Relaxed structures: Pd4S

A uniaxial stress strained Pd4S along [110]. Positive strain is tensile. The atoms and the rest of the lattice relaxed, so that the only stress is the imposed one.

Pd4S (P-421c), relaxed in r2SCAN+D3(BJ):
{"group": "P-42_1c", "cell": {"a": 5.118, "c": 5.575}, "sites": [["Pd", "8e", 0.1463, 0.2677, 0.3424], ["S", "2a", 0, 0, 0]]}

Pd4S (P-421c), -1% uniaxial strain along [110], relaxed in r2SCAN:
{"group": "Ccc2", "cell": {"a": 7.21, "b": 7.306, "c": 5.643}, "sites": [["Pd", "8d", 0.0423, 0.3095, 0.6574], ["Pd", "8d", 0.1904, 0.0418, 0.3429], ["S", "4c", 0.25, 0.25, 0.9993]]}

Pd4S (P-421c), -1% uniaxial strain along [110], relaxed in PBEsol:
{"group": "Ccc2", "cell": {"a": 7.141, "b": 7.237, "c": 5.569}, "sites": [["Pd", "8d", 0.0439, 0.3105, 0.6575], ["Pd", "8d", 0.1894, 0.0434, 0.3427], ["S", "4c", 0.25, 0.25, 0.9995]]}

Pd4S (P-421c), -1% uniaxial strain along [110], relaxed in r2SCAN+D3(BJ):
{"group": "Ccc2", "cell": {"a": 7.165, "b": 7.26, "c": 5.601}, "sites": [["Pd", "8d", 0.0432, 0.3104, 0.6573], ["Pd", "8d", 0.1895, 0.0427, 0.343], ["S", "4c", 0.25, 0.25, 0.9995]]}

Pd4S (P-421c), +1% uniaxial strain along [110], relaxed in r2SCAN:
{"group": "Ccc2", "cell": {"a": 7.26, "b": 7.356, "c": 5.592}, "sites": [["Pd", "8d", 0.0425, 0.1902, 0.6583], ["Pd", "8d", 0.19, 0.4581, 0.3419], ["S", "4c", 0.25, 0.25, 0.9997]]}

Pd4S (P-421c), +1% uniaxial strain along [110], relaxed in PBEsol:
{"group": "Ccc2", "cell": {"a": 7.189, "b": 7.285, "c": 5.521}, "sites": [["Pd", "8d", 0.0441, 0.1891, 0.6583], ["Pd", "8d", 0.189, 0.4565, 0.3417], ["S", "4c", 0.25, 0.25, 0.9999]]}

Pd4S (P-421c), +1% uniaxial strain along [110], relaxed in r2SCAN+D3(BJ):
{"group": "Ccc2", "cell": {"a": 7.215, "b": 7.31, "c": 5.551}, "sites": [["Pd", "8d", 0.0434, 0.1892, 0.6581], ["Pd", "8d", 0.1891, 0.4572, 0.342], ["S", "4c", 0.25, 0.25, 0.9998]]}

Pd4S (P-421c), +2% uniaxial strain along [110], relaxed in r2SCAN:
{"group": "Ccc2", "cell": {"a": 7.236, "b": 7.429, "c": 5.57}, "sites": [["Pd", "8d", 0.043, 0.1903, 0.6589], ["Pd", "8d", 0.1899, 0.4583, 0.3412], ["S", "4c", 0.25, 0.25, 0.9997]]}

Pd4S (P-421c), +2% uniaxial strain along [110], relaxed in PBEsol:
{"group": "Ccc2", "cell": {"a": 7.166, "b": 7.357, "c": 5.5}, "sites": [["Pd", "8d", 0.0445, 0.1891, 0.6588], ["Pd", "8d", 0.1888, 0.4566, 0.3412], ["S", "4c", 0.25, 0.25, 0]]}

Pd4S (P-421c), +2% uniaxial strain along [110], relaxed in r2SCAN+D3(BJ):
{"group": "Ccc2", "cell": {"a": 7.192, "b": 7.383, "c": 5.529}, "sites": [["Pd", "8d", 0.0438, 0.1892, 0.6586], ["Pd", "8d", 0.1889, 0.4573, 0.3414], ["S", "4c", 0.25, 0.25, 0]]}

Pd4S (P-421c), +2% uniaxial strain along [110], relaxed in HSE06:
{"group": "Ccc2", "cell": {"a": 7.185, "b": 7.379, "c": 5.617}, "sites": [["Pd", "8d", 0.0367, 0.1929, 0.6567], ["Pd", "8d", 0.1923, 0.4644, 0.3449], ["S", "4c", 0.25, 0.25, 0.9968]]}

Pd4S (P-421c), +2% uniaxial strain along [110], other dimensions held, relaxed in r2SCAN:
{"group": "Ccc2", "cell": {"a": 7.283, "b": 7.429, "c": 5.617}, "sites": [["Pd", "8d", 0.0418, 0.1912, 0.6587], ["Pd", "8d", 0.1908, 0.4592, 0.3416], ["S", "4c", 0.25, 0.25, 0.9994]]}

Pd4S (P-421c), +2% uniaxial strain along [110], other dimensions held, relaxed in PBEsol:
{"group": "Ccc2", "cell": {"a": 7.213, "b": 7.357, "c": 5.544}, "sites": [["Pd", "8d", 0.0437, 0.19, 0.6587], ["Pd", "8d", 0.1896, 0.4573, 0.3414], ["S", "4c", 0.25, 0.25, 0.9998]]}

Pd4S (P-421c), +2% uniaxial strain along [110], other dimensions held, relaxed in r2SCAN+D3(BJ):
{"group": "Ccc2", "cell": {"a": 7.238, "b": 7.383, "c": 5.574}, "sites": [["Pd", "8d", 0.0429, 0.19, 0.6585], ["Pd", "8d", 0.1898, 0.458, 0.3417], ["S", "4c", 0.25, 0.25, 0.9997]]}
